Relaxed structures: BaCaF2

In BaCaF2, every Ca atom was replaced by Mg or Sr. Each began in the structure of BaCaF2, and the atoms and the lattice relaxed within its symmetry.

BaCaF2 (R-3m), relaxed in PBEsol (VASP):
{"group": "R-3m", "cell": {"a": 4.335, "c": 18.81}, "sites": [["Ba", "3a", 0, 0, 0], ["Ca", "3b", 0, 0, 0.5], ["F", "6c", 0, 0, 0.3811]]}

BaCaF2 (R-3m), relaxed in MS-B86bl (VASP):
{"group": "R-3m", "cell": {"a": 4.436, "c": 19.416}, "sites": [["Ba", "3a", 0, 0, 0], ["Ca", "3b", 0, 0, 0.5], ["F", "6c", 0, 0, 0.3813]]}

BaCaF2 (R-3m), relaxed in PBEsol0 (VASP):
{"group": "R-3m", "cell": {"a": 4.331, "c": 18.828}, "sites": [["Ba", "3a", 0, 0, 0], ["Ca", "3b", 0, 0, 0.5], ["F", "6c", 0, 0, 0.3808]]}

BaCaF2 (R-3m), relaxed in LDA (SIESTA):
{"group": "R-3m", "cell": {"a": 4.236, "c": 18.554}, "sites": [["Ba", "3a", 0, 0, 0], ["Ca", "3b", 0, 0, 0.5], ["F", "6c", 0, 0, 0.3815]]}

BaMgF2 (R-3m), unstable to distortion according to a learned potential, relaxed in PBEsol (VASP):
{"group": "R-3m", "cell": {"a": 4.264, "c": 17.53}, "sites": [["Ba", "3a", 0, 0, 0], ["F", "6c", 0, 0, 0.385], ["Mg", "3b", 0, 0, 0.5]]}

BaMgF2 (R-3m), unstable to distortion according to a learned potential, relaxed in MS-B86bl (VASP):
{"group": "R-3m", "cell": {"a": 4.342, "c": 17.887}, "sites": [["Ba", "3a", 0, 0, 0], ["F", "6c", 0, 0, 0.3863], ["Mg", "3b", 0, 0, 0.5]]}

BaMgF2 (R-3m), unstable to distortion according to a learned potential, relaxed in LDA (SIESTA):
{"group": "R-3m", "cell": {"a": 4.186, "c": 17.467}, "sites": [["Ba", "3a", 0, 0, 0], ["F", "6c", 0, 0, 0.3845], ["Mg", "3b", 0, 0, 0.5]]}

BaSrF2 (R-3m), relaxed in PBEsol (VASP):
{"group": "R-3m", "cell": {"a": 4.381, "c": 19.807}, "sites": [["Ba", "3a", 0, 0, 0], ["F", "6c", 0, 0, 0.3779], ["Sr", "3b", 0, 0, 0.5]]}

BaSrF2 (R-3m), relaxed in MS-B86bl (VASP):
{"group": "R-3m", "cell": {"a": 4.503, "c": 20.336}, "sites": [["Ba", "3a", 0, 0, 0], ["F", "6c", 0, 0, 0.3781], ["Sr", "3b", 0, 0, 0.5]]}

BaSrF2 (R-3m), relaxed in PBEsol0 (VASP):
{"group": "R-3m", "cell": {"a": 4.388, "c": 19.764}, "sites": [["Ba", "3a", 0, 0, 0], ["F", "6c", 0, 0, 0.3776], ["Sr", "3b", 0, 0, 0.5]]}

BaSrF2 (R-3m), relaxed in LDA (SIESTA):
{"group": "R-3m", "cell": {"a": 4.262, "c": 19.53}, "sites": [["Ba", "3a", 0, 0, 0], ["F", "6c", 0, 0, 0.3784], ["Sr", "3b", 0, 0, 0.5]]}

BaSrF2 (R-3m), held on the lattice of BaCaF2, relaxed in r2SCAN (VASP):
{"group": "R-3m", "cell": {"a": 4.383, "c": 18.966}, "sites": [["Ba", "3a", 0, 0, 0], ["F", "6c", 0, 0, 0.3747], ["Sr", "3b", 0, 0, 0.5]]}

BaSrF2 (R-3m), held on the lattice of BaCaF2, relaxed in PBEsol (VASP):
{"group": "R-3m", "cell": {"a": 4.335, "c": 18.812}, "sites": [["Ba", "3a", 0, 0, 0], ["F", "6c", 0, 0, 0.3749], ["Sr", "3b", 0, 0, 0.5]]}

BaSrF2 (R-3m), held on the lattice of BaCaF2, relaxed in MS-B86bl (VASP):
{"group": "R-3m", "cell": {"a": 4.436, "c": 19.417}, "sites": [["Ba", "3a", 0, 0, 0], ["F", "6c", 0, 0, 0.3758], ["Sr", "3b", 0, 0, 0.5]]}

BaSrF2 (R-3m), held on the lattice of BaCaF2, relaxed in LDA (SIESTA):
{"group": "R-3m", "cell": {"a": 4.236, "c": 18.559}, "sites": [["Ba", "3a", 0, 0, 0], ["F", "6c", 0, 0, 0.3752], ["Sr", "3b", 0, 0, 0.5]]}
